Trigonal WSnMo2Te8 from first principles

This crystal was modelled from WTiMo2Te8 (P3m1; itself made from MoTe2 by substitution) by replacing Ti by Sn.

Method
We optimised the atoms and lattice with plane-wave rev-vdW-DF2 in VASP, keeping the symmetry.

Computing times, on virtual CPUs of a shared server
Method | k-points | One run
rev-vdW-DF2 (VASP) | 10×10×1 | 6.2 min on 16 CPUs
r2SCAN (VASP) | 10×10×1 | 13 min on 4 CPUs
HSE06 (VASP) | 5×5×1 | 4.3 min on 16 CPUs
One run is the wall time to compute the 12-atom cell from scratch, at fixed geometry with those k-points, plus any analysis of its bands, orbitals and charges, which differs between methods.

A machine-learned potential finds that this structure, once disturbed, distorts and gains at least 33 meV per atom. The density of states is a broadened average over interpolated bands, and can be 20% or more from the value at the Fermi level itself.

Structure
The crystal is trigonal (P3m1). Its primitive cell in extended XYZ format, in Å:
12
Lattice="3.5536 0 0 -1.7768 -3.0775 0 0 0 -29.091" pbc="T T T"
Sn 1.777 -1.026 -10.926
Mo 1.777 -1.026 -25.444
Mo 0 -2.052 -18.435
Te 1.777 -1.026 -20.245
Te 0 -2.052 -27.252
Te 0 -2.052 -23.635
Te 1.777 -1.026 -16.629
Te 1.777 -1.026 -5.191
Te 0 -2.052 -13.302
Te 0 -2.052 -8.55
Te 1.777 -1.026 -1.56
W 0 -2.052 -3.377

Properties
Property | rev-vdW-DF2
Formation energy (eV/atom) | −0.111
Volume per atom (Å³) | 26.51
Density of states within 0.4 eV of E_F (states/eV per atom) | 0.24

It has no band gap in rev-vdW-DF2, and the states at the Fermi level are mainly Te p.